Relaxed structures: Cr5S6

In Cr5S6, every Cr atom was replaced by Mn or W. Each began in the structure of Cr5S6, and the atoms and the lattice relaxed within its symmetry.

Cr5S6 (P-31c), spin-polarized, not the ground state, relaxed in r2SCAN (VASP):
{"group": "P-31c", "cell": {"a": 6.091, "c": 11.709}, "sites": [["Cr", "2a", 0, 0, 0.25], ["Cr", "2b", 0, 0, 0], ["Cr", "2c", "1/3", "2/3", 0.25], ["Cr", "4f", "1/3", "2/3", 0.5117], ["S", "12i", 0.0144, 0.338, 0.1194]]}

Cr5S6 (P-31c), spin-polarized, not the ground state, relaxed in PBEsol (GPAW):
{"group": "P-31c", "cell": {"a": 5.858, "c": 10.775}, "sites": [["Cr", "2a", 0, 0, 0.25], ["Cr", "2b", 0, 0, 0], ["Cr", "2c", "1/3", "2/3", 0.25], ["Cr", "4f", "1/3", "2/3", 0.5051], ["S", "12i", 0.0026, 0.3363, 0.1249]]}

W5S6 (P-31c), unstable to distortion according to a learned potential, relaxed in PBEsol (GPAW):
{"group": "P-31c", "cell": {"a": 5.488, "c": 12.593}, "sites": [["S", "12i", 0.0158, 0.3474, 0.6297], ["W", "2a", 0, 0, 0.25], ["W", "2b", 0, 0, 0], ["W", "2c", "1/3", "2/3", 0.25], ["W", "4f", "1/3", "2/3", 0.5014]]}

W5S6 (P-31c), held on the lattice of Cr5S6, relaxed in r2SCAN (VASP):
{"group": "P-31c", "cell": {"a": 6.09, "c": 11.73}, "sites": [["S", "12i", 0.0075, 0.3389, 0.6274], ["W", "2a", 0, 0, 0.25], ["W", "2b", 0, 0, 0], ["W", "2c", "1/3", "2/3", 0.25], ["W", "4f", "1/3", "2/3", 0.5064]]}

W5S6 (P-31c), held on the lattice of Cr5S6, relaxed in PBEsol (GPAW):
{"group": "P-31c", "cell": {"a": 5.859, "c": 10.778}, "sites": [["S", "12i", 0.0165, 0.3488, 0.6326], ["W", "2a", 0, 0, 0.25], ["W", "2b", 0, 0, 0], ["W", "2c", "1/3", "2/3", 0.25], ["W", "4f", "1/3", "2/3", 0.505]]}
